Relaxed structures: Ag4SO

In Ag4SO, one O atom in 4 was replaced by N or F. All runs used one cell of 24 atoms, in which the atoms and the lattice relaxed.

N substituting for O in Ag4SO (P-43m), 1 in 4, relaxed in PBE:
{"group": "I-43m", "cell": {"a": 10.192}, "sites": [["Ag", "8c", 0.1151, 0.1151, 0.1151], ["Ag", "24g", 0.1178, 0.1178, 0.6207], ["N", "2a", 0, 0, 0], ["O", "6b", 0, 0, 0.5], ["S", "8c", 0.2482, 0.2482, 0.2482]]}

F substituting for O in Ag4SO (P-43m), 1 in 4, relaxed in PBE:
{"group": "I-43m", "cell": {"a": 10.329}, "sites": [["Ag", "8c", 0.1275, 0.1275, 0.1275], ["Ag", "24g", 0.1081, 0.1081, 0.6332], ["F", "2a", 0, 0, 0], ["O", "6b", 0, 0, 0.5], ["S", "8c", 0.239, 0.239, 0.761]]}
